LaYIn2O6 (P3m1)

LaYIn2O6 was modelled from LaYSc2O6 (P3m1; itself made from La2O3 by substitution) by replacing Sc by In.

How was it computed?
Structure relaxed by PBEsol in the program VASP. Also run on that structure: G0W0@PBE (VASP). Relaxed separately: the machine-learned potential MACE-MPA-0.

Computing times, on virtual CPUs of a shared Intel Xeon server
Method | k-points | One run
PBEsol (VASP) | 8×8×2 | 93 s on 1 CPU
LAK (VASP) | 8×8×2 | 3.8 min on 2 CPUs
HSE06 (VASP) | 5×5×1 | 4.5 min on 4 CPUs
G0W0@PBE (VASP) | 4×4×1 | 7 min on 16 CPUs
MACE-MPA-0 | n/a | under 1 s on 1 CPU
One run is the wall time to compute the 10-atom cell from scratch, at fixed geometry with those k-points, plus any analysis of its bands, orbitals and charges, which differs between methods.

A machine-learned potential finds that this structure, once disturbed, distorts and gains at least 57 meV per atom. The G0W0@PBE k-mesh misses a band edge, which was reached by a step of 0.15 eV along the PBEsol bands.

What does the calculation predict?
Property | PBEsol | G0W0@PBE | MACE-MPA-0
Band gap (eV) | 1.46 | 2.50 | n/a
Formation energy (eV/atom) | −2.509 | n/a | −2.552
Volume per atom (Å³) | 13.38 | n/a | 14.00
Harmonic-mean electron mass (m_e) | 0.316 | n/a | n/a

In PBEsol the gap is indirect; the valence edge is mainly O p.

What is known of its stability?
At 0 K, MACE-MPA-0 finds it unstable against strain.

Where are the atoms?
data_LaYIn2O6
_symmetry_space_group_name_H-M 'P3m1'
_symmetry_Int_Tables_number 156
_cell_length_a 3.651
_cell_length_b 3.651
_cell_length_c 11.593
_cell_angle_alpha 90
_cell_angle_beta 90
_cell_angle_gamma 120
loop_
_atom_site_label
_atom_site_fract_x
_atom_site_fract_y
_atom_site_fract_z
O1 0.3333 0.6667 0.1869
O2 0 0 0.3353
O3 0.6667 0.3333 0.9895
O4 0.3333 0.6667 0.6706
O5 0 0 0.8237
O6 0.6667 0.3333 0.5078
In1 0.3333 0.6667 0.8644
In2 0 0 0.6222
Y1 0.3333 0.6667 0.3842
La1 0 0 0.1154